Relaxed structures: Ti3Co2Cu

Shear strain was applied to Ti3Co2Cu between [001] and [100]. The strain is the decrease of the right angle between them, in hundredths of a radian. Only the atoms relaxed in the strained cells.

Ti3Co2Cu (P4/mmm), relaxed in PBEsol (Quantum ESPRESSO):
{"group": "P4/mmm", "cell": {"a": 2.951, "c": 8.975}, "sites": [["Co", "2h", 0.5, 0.5, 0.1611], ["Cu", "1d", 0.5, 0.5, 0.5], ["Ti", "1a", 0, 0, 0], ["Ti", "2g", 0, 0, 0.3222]]}

Ti3Co2Cu (P4/mmm), relaxed in HSEsol (our DFT code):
{"group": "P4/mmm", "cell": {"a": 2.938, "c": 8.945}, "sites": [["Co", "2h", 0.5, 0.5, 0.158], ["Cu", "1d", 0.5, 0.5, 0.5], ["Ti", "1a", 0, 0, 0], ["Ti", "2g", 0, 0, 0.3236]]}

Ti3Co2Cu (P4/mmm), relaxed in HSE06 (our DFT code):
{"group": "P4/mmm", "cell": {"a": 2.919, "c": 9.32}, "sites": [["Co", "2h", 0.5, 0.5, 0.1531], ["Cu", "1d", 0.5, 0.5, 0.5], ["Ti", "1a", 0, 0, 0], ["Ti", "2g", 0, 0, 0.3258]]}

Ti3Co2Cu (P4/mmm), +0.75% shear strain between [001] and [100], relaxed in r2SCAN (our DFT code):
{"group": "P2/m", "cell": {"a": 2.969, "b": 2.969, "c": 9.049, "beta": 90.43}, "sites": [["Co", "2n", 0.4998, 0.5, 0.1606], ["Cu", "1h", 0.5, 0.5, 0.5], ["Ti", "1a", 0, 0, 0], ["Ti", "2m", 0.0016, 0, 0.6768]]}

Ti3Co2Cu (P4/mmm), +0.75% shear strain between [001] and [100], relaxed in PBEsol (Quantum ESPRESSO):
{"group": "P2/m", "cell": {"a": 2.951, "b": 2.951, "c": 8.975, "beta": 90.43}, "sites": [["Co", "2n", 0.4996, 0.5, 0.1611], ["Cu", "1h", 0.5, 0.5, 0.5], ["Ti", "1a", 0, 0, 0], ["Ti", "2m", 0.0015, 0, 0.6778]]}

Ti3Co2Cu (P4/mmm), +0.75% shear strain between [001] and [100], relaxed in HSEsol (our DFT code):
{"group": "P2/m", "cell": {"a": 2.937, "b": 2.937, "c": 8.949, "beta": 90.43}, "sites": [["Co", "2n", 0.4995, 0.5, 0.8421], ["Cu", "1h", 0.5, 0.5, 0.5], ["Ti", "1a", 0, 0, 0], ["Ti", "2m", 0.0022, 0, 0.6764]]}

Ti3Co2Cu (P4/mmm), +0.75% shear strain between [001] and [100], relaxed in HSE06 (our DFT code):
{"group": "P2/m", "cell": {"a": 2.962, "b": 2.962, "c": 9.048, "beta": 90.43}, "sites": [["Co", "2n", 0.4993, 0.5, 0.8428], ["Cu", "1h", 0.5, 0.5, 0.5], ["Ti", "1a", 0, 0, 0], ["Ti", "2m", 0.0023, 0, 0.6761]]}

Ti3Co2Cu (P4/mmm), +1.5% shear strain between [001] and [100], relaxed in r2SCAN (our DFT code):
{"group": "P2/m", "cell": {"a": 2.969, "b": 2.969, "c": 9.05, "beta": 90.86}, "sites": [["Co", "2n", 0.4997, 0.5, 0.1606], ["Cu", "1h", 0.5, 0.5, 0.5], ["Ti", "1a", 0, 0, 0], ["Ti", "2m", 0.0031, 0, 0.6768]]}

Ti3Co2Cu (P4/mmm), +1.5% shear strain between [001] and [100], relaxed in PBEsol (Quantum ESPRESSO):
{"group": "P2/m", "cell": {"a": 2.951, "b": 2.951, "c": 8.975, "beta": 90.86}, "sites": [["Co", "2n", 0.4993, 0.5, 0.1611], ["Cu", "1h", 0.5, 0.5, 0.5], ["Ti", "1a", 0, 0, 0], ["Ti", "2m", 0.0029, 0, 0.6778]]}

Ti3Co2Cu (P4/mmm), +1.5% shear strain between [001] and [100], relaxed in HSEsol (our DFT code):
{"group": "P2/m", "cell": {"a": 2.937, "b": 2.937, "c": 8.95, "beta": 90.86}, "sites": [["Co", "2n", 0.4994, 0.5, 0.8421], ["Cu", "1h", 0.5, 0.5, 0.5], ["Ti", "1a", 0, 0, 0], ["Ti", "2m", 0.0045, 0, 0.6764]]}

Ti3Co2Cu (P4/mmm), +1.5% shear strain between [001] and [100], relaxed in HSE06 (our DFT code):
{"group": "P2/m", "cell": {"a": 2.962, "b": 2.962, "c": 9.048, "beta": 90.86}, "sites": [["Co", "2n", 0.4991, 0.5, 0.8428], ["Cu", "1h", 0.5, 0.5, 0.5], ["Ti", "1a", 0, 0, 0], ["Ti", "2m", 0.0046, 0, 0.6761]]}

Ti3Co2Cu (P4/mmm), +2.25% shear strain between [001] and [100], relaxed in r2SCAN (our DFT code):
{"group": "P2/m", "cell": {"a": 2.969, "b": 2.969, "c": 9.05, "beta": 91.29}, "sites": [["Co", "2n", 0.4996, 0.5, 0.1606], ["Cu", "1h", 0.5, 0.5, 0.5], ["Ti", "1a", 0, 0, 0], ["Ti", "2m", 0.0046, 0, 0.6768]]}

Ti3Co2Cu (P4/mmm), +2.25% shear strain between [001] and [100], relaxed in PBEsol (Quantum ESPRESSO):
{"group": "P2/m", "cell": {"a": 2.951, "b": 2.951, "c": 8.975, "beta": 91.29}, "sites": [["Co", "2n", 0.4989, 0.5, 0.1612], ["Cu", "1h", 0.5, 0.5, 0.5], ["Ti", "1a", 0, 0, 0], ["Ti", "2m", 0.0044, 0, 0.6778]]}

Ti3Co2Cu (P4/mmm), +2.25% shear strain between [001] and [100], relaxed in HSEsol (our DFT code):
{"group": "P2/m", "cell": {"a": 2.937, "b": 2.937, "c": 8.95, "beta": 91.29}, "sites": [["Co", "2n", 0.4992, 0.5, 0.8422], ["Cu", "1h", 0.5, 0.5, 0.5], ["Ti", "1a", 0, 0, 0], ["Ti", "2m", 0.0069, 0, 0.6764]]}

Ti3Co2Cu (P4/mmm), +2.25% shear strain between [001] and [100], relaxed in HSE06 (our DFT code):
{"group": "P2/m", "cell": {"a": 2.962, "b": 2.962, "c": 9.048, "beta": 91.29}, "sites": [["Co", "2n", 0.4988, 0.5, 0.8429], ["Cu", "1h", 0.5, 0.5, 0.5], ["Ti", "1a", 0, 0, 0], ["Ti", "2m", 0.007, 0, 0.6761]]}
